Relaxed structures: TiTaCo2Al4

One point defect at a time was put into TiTaCo2Al4: Co-on-Al antisite (next to 4 Co and 4 Ta); Ti vacancy; Ti-on-Ta antisite. The perfect cell has 32 atoms. Its lattice was held, and the atoms relaxed.

TiTaCo2Al4 (P4mm), relaxed in r2SCAN+rVV10:
{"group": "P4mm", "cell": {"a": 3.823, "c": 7.825}, "sites": [["Al", "1a", 0, 0, 0.5471], ["Al", "1b", 0.5, 0.5, 0.9499], ["Al", "2c", 0, 0.5, 0.2505], ["Co", "2c", 0, 0.5, 0.7477], ["Ta", "1a", 0, 0, 0.9723], ["Ti", "1b", 0.5, 0.5, 0.5341]]}

A neutral Co-on-Al antisite (next to 4 Co and 4 Ta) in TiTaCo2Al4 (P4mm), 32-atom cell, spin-polarized, relaxed in r2SCAN:
{"group": "I4mm", "cell": {"a": 7.661, "c": 15.684}, "sites": [["Al", "2a", 0, 0, 0.7764], ["Al", "4b", 0, 0.5, 0.2767], ["Al", "8c", 0.2493, 0.2493, 0.4767], ["Al", "8d", 0, 0.2496, 0.6268], ["Al", "8d", 0, 0.2504, 0.126], ["Co", "2a", 0, 0, 0.2528], ["Co", "8d", 0, 0.2397, 0.3737], ["Co", "8d", 0, 0.2521, 0.8765], ["Ta", "8c", 0.2451, 0.2451, 0.2663], ["Ti", "2a", 0, 0, 0.4872], ["Ti", "2a", 0, 0, 0.9812], ["Ti", "4b", 0, 0.5, 0.4827]]}

A neutral Co-on-Al antisite (next to 4 Co and 4 Ta) in TiTaCo2Al4 (P4mm), 32-atom cell, spin-polarized, relaxed in PBEsol:
{"group": "I4mm", "cell": {"a": 7.645, "c": 15.636}, "sites": [["Al", "2a", 0, 0, 0.7737], ["Al", "4b", 0, 0.5, 0.2776], ["Al", "8c", 0.2483, 0.2483, 0.4772], ["Al", "8d", 0, 0.2494, 0.127], ["Al", "8d", 0, 0.2502, 0.6258], ["Co", "2a", 0, 0, 0.2554], ["Co", "8d", 0, 0.2385, 0.3725], ["Co", "8d", 0, 0.2489, 0.8766], ["Ta", "8c", 0.2452, 0.2452, 0.2663], ["Ti", "2a", 0, 0, 0.4892], ["Ti", "2a", 0, 0, 0.9838], ["Ti", "4b", 0, 0.5, 0.4806]]}

A neutral Co-on-Al antisite (next to 4 Co and 4 Ta) in TiTaCo2Al4 (P4mm), 32-atom cell, spin-polarized, relaxed in r2SCAN+rVV10:
{"group": "I4mm", "cell": {"a": 7.645, "c": 15.649}, "sites": [["Al", "2a", 0, 0, 0.7759], ["Al", "4b", 0, 0.5, 0.2765], ["Al", "8c", 0.2493, 0.2493, 0.4769], ["Al", "8d", 0, 0.2497, 0.6267], ["Al", "8d", 0, 0.2504, 0.1259], ["Co", "2a", 0, 0, 0.2531], ["Co", "8d", 0, 0.24, 0.3737], ["Co", "8d", 0, 0.2517, 0.8765], ["Ta", "8c", 0.2452, 0.2452, 0.2663], ["Ti", "2a", 0, 0, 0.4871], ["Ti", "2a", 0, 0, 0.9815], ["Ti", "4b", 0, 0.5, 0.4825]]}

A neutral Ti vacancy in TiTaCo2Al4 (P4mm), 32-atom cell, relaxed in r2SCAN:
{"group": "I4mm", "cell": {"a": 7.661, "c": 15.684}, "sites": [["Al", "2a", 0, 0, 0.2731], ["Al", "2a", 0, 0, 0.7767], ["Al", "4b", 0, 0.5, 0.2754], ["Al", "8c", 0.2348, 0.2348, 0.4768], ["Al", "8d", 0, 0.2485, 0.1237], ["Al", "8d", 0, 0.2555, 0.6271], ["Co", "8d", 0, 0.2491, 0.8787], ["Co", "8d", 0, 0.2512, 0.3726], ["Ta", "8c", 0.2492, 0.2492, 0.7646], ["Ti", "2a", 0, 0, 0.9818], ["Ti", "4b", 0, 0.5, 0.4805]]}

A neutral Ti vacancy in TiTaCo2Al4 (P4mm), 32-atom cell, relaxed in PBEsol:
{"group": "I4mm", "cell": {"a": 7.645, "c": 15.636}, "sites": [["Al", "2a", 0, 0, 0.2727], ["Al", "2a", 0, 0, 0.777], ["Al", "4b", 0, 0.5, 0.2753], ["Al", "8c", 0.2344, 0.2344, 0.4773], ["Al", "8d", 0, 0.2488, 0.1231], ["Al", "8d", 0, 0.2555, 0.6269], ["Co", "8d", 0, 0.2494, 0.8789], ["Co", "8d", 0, 0.2511, 0.3724], ["Ta", "8c", 0.249, 0.249, 0.7649], ["Ti", "2a", 0, 0, 0.9809], ["Ti", "4b", 0, 0.5, 0.4807]]}

A neutral Ti vacancy in TiTaCo2Al4 (P4mm), 32-atom cell, relaxed in r2SCAN+rVV10:
{"group": "I4mm", "cell": {"a": 7.645, "c": 15.649}, "sites": [["Al", "2a", 0, 0, 0.2725], ["Al", "2a", 0, 0, 0.7764], ["Al", "4b", 0, 0.5, 0.2753], ["Al", "8c", 0.2346, 0.2346, 0.4772], ["Al", "8d", 0, 0.2487, 0.1235], ["Al", "8d", 0, 0.2551, 0.627], ["Co", "8d", 0, 0.249, 0.8787], ["Co", "8d", 0, 0.2508, 0.3727], ["Ta", "8c", 0.2491, 0.2491, 0.7647], ["Ti", "2a", 0, 0, 0.9818], ["Ti", "4b", 0, 0.5, 0.4804]]}

A neutral Ti-on-Ta antisite in TiTaCo2Al4 (P4mm), 32-atom cell, relaxed in r2SCAN:
{"group": "I4mm", "cell": {"a": 7.661, "c": 15.684}, "sites": [["Al", "2a", 0, 0, 0.225], ["Al", "2a", 0, 0, 0.7271], ["Al", "4b", 0, 0.5, 0.226], ["Al", "8c", 0.2493, 0.2493, 0.0249], ["Al", "8d", 0, 0.2493, 0.3749], ["Al", "8d", 0, 0.2506, 0.875], ["Co", "8d", 0, 0.2497, 0.6265], ["Co", "8d", 0, 0.2504, 0.1253], ["Ta", "2a", 0, 0, 0.5138], ["Ta", "4b", 0, 0.5, 0.0139], ["Ti", "2a", 0, 0, 0.0181], ["Ti", "8c", 0.2496, 0.2496, 0.2326]]}

A neutral Ti-on-Ta antisite in TiTaCo2Al4 (P4mm), 32-atom cell, relaxed in PBEsol:
{"group": "I4mm", "cell": {"a": 7.645, "c": 15.636}, "sites": [["Al", "2a", 0, 0, 0.2254], ["Al", "2a", 0, 0, 0.7274], ["Al", "4b", 0, 0.5, 0.2265], ["Al", "8c", 0.2492, 0.2492, 0.0247], ["Al", "8d", 0, 0.2493, 0.3747], ["Al", "8d", 0, 0.2505, 0.8749], ["Co", "8d", 0, 0.2498, 0.6264], ["Co", "8d", 0, 0.2505, 0.1254], ["Ta", "2a", 0, 0, 0.5143], ["Ta", "4b", 0, 0.5, 0.0143], ["Ti", "2a", 0, 0, 0.0187], ["Ti", "8c", 0.2497, 0.2497, 0.2322]]}

A neutral Ti-on-Ta antisite in TiTaCo2Al4 (P4mm), 32-atom cell, relaxed in r2SCAN+rVV10:
{"group": "I4mm", "cell": {"a": 7.645, "c": 15.649}, "sites": [["Al", "2a", 0, 0, 0.2254], ["Al", "2a", 0, 0, 0.7273], ["Al", "4b", 0, 0.5, 0.2263], ["Al", "8c", 0.2493, 0.2493, 0.0246], ["Al", "8d", 0, 0.2493, 0.3748], ["Al", "8d", 0, 0.2506, 0.8749], ["Co", "8d", 0, 0.2497, 0.6265], ["Co", "8d", 0, 0.2504, 0.1253], ["Ta", "2a", 0, 0, 0.5139], ["Ta", "4b", 0, 0.5, 0.014], ["Ti", "2a", 0, 0, 0.0181], ["Ti", "8c", 0.2496, 0.2496, 0.2325]]}
